LiInCl2 (Pmn21)

LiInCl2 was built from LiAgF2 (Pmn21) by replacing F by Cl, then replacing Ag by In.

Structure relaxed by PBE in the program VASP. Also run on that structure: the hybrid HSE06@PBE (GPAW). Relaxed separately: the machine-learned potential PET-OMat-S.

Computing times, on virtual CPUs of a shared server
Method | k-points | One run
PBE (VASP) | 7×4×4 | not given
HSE06@PBE (GPAW) | 4×2×2 | 65 s on 2 CPUs
PET-OMat-S | n/a | under 1 s on 1 CPU
One run is the wall time to compute the 8-atom cell from scratch, at fixed geometry with those k-points, plus any analysis of its bands, orbitals and charges, which differs between methods.

An atom moved by 1.0 Å as the cell relaxed, so its bonds may not be those that it was built with.

The crystal is orthorhombic, Pmn21 (No. 31), with a = 4.050 Å, b = 8.269 Å, c = 6.493 Å. Its sites are Li 2a (0, 0.601, 0.110); Cl 2a (0, 0.454, 0.799), 2a (0, 0.890, 0.045); In 2a (0, 0.842, 0.567).

At 0 K, PET-OMat-S finds no imaginary vibration in a supercell of 32 atoms.

Property | Method and value
Band gap (eV) | PBE gives 2.84, HSE06@PBE gives 3.51
Formation energy (eV/atom) | PBE gives −1.330, PET-OMat-S gives −1.453
Volume per atom (Å³) | PBE gives 27.18, PET-OMat-S gives 27.18
Bulk modulus (GPa) | PET-OMat-S gives 17

In PBE the gap is nearly direct; the valence edge is mainly In s and Cl p; the conduction edge is mainly In p and Cl p.